Relaxed structures: TaIrTe4

Sheets with different numbers of (001) layers were taken from layered TaIrTe4, stacked as in the bulk. Indices refer to the conventional cell of the ordered crystal (Pmn21). Each sheet stands free in vacuum, and its atoms and in-plane lattice relaxed.

TaIrTe4 (Pmn21), relaxed in PBE+D3(BJ) (VASP):
{"group": "Pmn2_1", "cell": {"a": 3.762, "b": 12.451, "c": 12.939}, "sites": [["Ir", "2a", 0, 0.5373, 0], ["Ir", "2a", 0, 0.7551, 0.4908], ["Ta", "2a", 0, 0.0552, 0.0053], ["Ta", "2a", 0, 0.2689, 0.4908], ["Te", "2a", 0, 0.0653, 0.3879], ["Te", "2a", 0, 0.1929, 0.8476], ["Te", "2a", 0, 0.3465, 0.0974], ["Te", "2a", 0, 0.4128, 0.6436], ["Te", "2a", 0, 0.5642, 0.3923], ["Te", "2a", 0, 0.6777, 0.8421], ["Te", "2a", 0, 0.8511, 0.1116], ["Te", "2a", 0, 0.8914, 0.6536]]}

A sheet of TaIrTe4 (Pmn21), 1 layer, relaxed in PBE+D3(BJ) (VASP):
12
Lattice="3.7444 0 0 0 12.4027 0 0 0 17.0303" pbc="T T F"
Te 1.872 8.41 6.481
Te 1.872 2.419 6.609
Te 0 11.597 6.984
Te 0 5.407 7.14
Ta 0 9.084 8.412
Ir 0 3.05 8.464
Ir 1.872 6.67 8.543
Ta 1.872 0.636 8.594
Te 1.872 4.313 9.867
Te 1.872 10.526 10.023
Te 0 7.3 10.397
Te 0 1.309 10.526

A sheet of TaIrTe4 (Pmn21), 2 layers, relaxed in PBE+D3(BJ) (VASP):
24
Lattice="3.7522 0 0 0 12.425 0 0 0 23.4991" pbc="T T F"
Te 1.876 2.41 6.543
Te 1.876 8.469 6.492
Te 0 11.614 7.013
Te 0 5.447 7.107
Ir 0 3.069 8.39
Ta 0 9.096 8.434
Ir 1.876 6.701 8.521
Ta 1.876 0.685 8.578
Te 1.876 4.324 9.78
Te 1.876 10.596 9.987
Te 0 7.293 10.397
Te 0 1.362 10.495
Te 0 4 12.969
Te 0 9.99 13.086
Te 1.876 0.776 13.536
Te 1.876 7.003 13.651
Ta 1.876 3.307 14.883
Ir 0 5.737 15.036
Ir 1.876 9.37 14.95
Ta 0 11.735 15.1
Te 0 8.095 16.349
Te 0 1.852 16.497
Te 1.876 5.076 16.88
Te 1.876 11.089 17.033
